Relaxed structures: Ag3SiF7

Biaxial strain was applied to Ag3SiF7 in the (100) plane. Positive strain is tensile. Indices refer to the conventional cell of the ordered crystal (Cm). The atoms and the rest of the lattice relaxed, so that the only stress is the imposed one.

Ag3SiF7 (Cm), +1.5% biaxial strain in the (100) plane, relaxed in PBEsol:
{"group": "Cm", "cell": {"a": 8.486, "b": 7.185, "c": 5.884, "beta": 121.43}, "sites": [["Ag", "2a", 0.0109, 0, 0.0162], ["Ag", "4b", 0.4483, 0.2776, 0.588], ["F", "2a", 0.0537, 0.5, 0.8512], ["F", "2a", 0.3506, 0, 0.2287], ["F", "2a", 0.4607, 0.5, 0.3503], ["F", "4b", 0.1036, 0.3317, 0.2439], ["F", "4b", 0.3077, 0.1693, 0.8427], ["Si", "2a", 0.4572, 0, 0.0484]]}

Ag3SiF7 (Cm), +3% biaxial strain in the (100) plane, relaxed in PBEsol:
{"group": "Cm", "cell": {"a": 8.339, "b": 7.291, "c": 5.973, "beta": 121.08}, "sites": [["Ag", "2a", 0.0066, 0, 0.0236], ["Ag", "4b", 0.4442, 0.2836, 0.5962], ["F", "2a", 0.0572, 0.5, 0.8505], ["F", "2a", 0.3466, 0, 0.2163], ["F", "2a", 0.473, 0.5, 0.3695], ["F", "4b", 0.1046, 0.3333, 0.235], ["F", "4b", 0.3067, 0.1675, 0.839], ["Si", "2a", 0.4579, 0, 0.0433]]}

Ag3SiF7 (Cm), +4.5% biaxial strain in the (100) plane, other dimensions held, relaxed in PBEsol:
{"group": "Cm", "cell": {"a": 8.742, "b": 7.397, "c": 6.057, "beta": 122.62}, "sites": [["Ag", "2a", 0.0355, 0, 0.0712], ["Ag", "4b", 0.4425, 0.2965, 0.6157], ["F", "2a", 0.0496, 0.5, 0.8431], ["F", "2a", 0.3464, 0, 0.1938], ["F", "2a", 0.4681, 0.5, 0.3798], ["F", "4b", 0.0986, 0.3355, 0.2257], ["F", "4b", 0.3078, 0.1659, 0.8216], ["Si", "2a", 0.4549, 0, 0.0296]]}
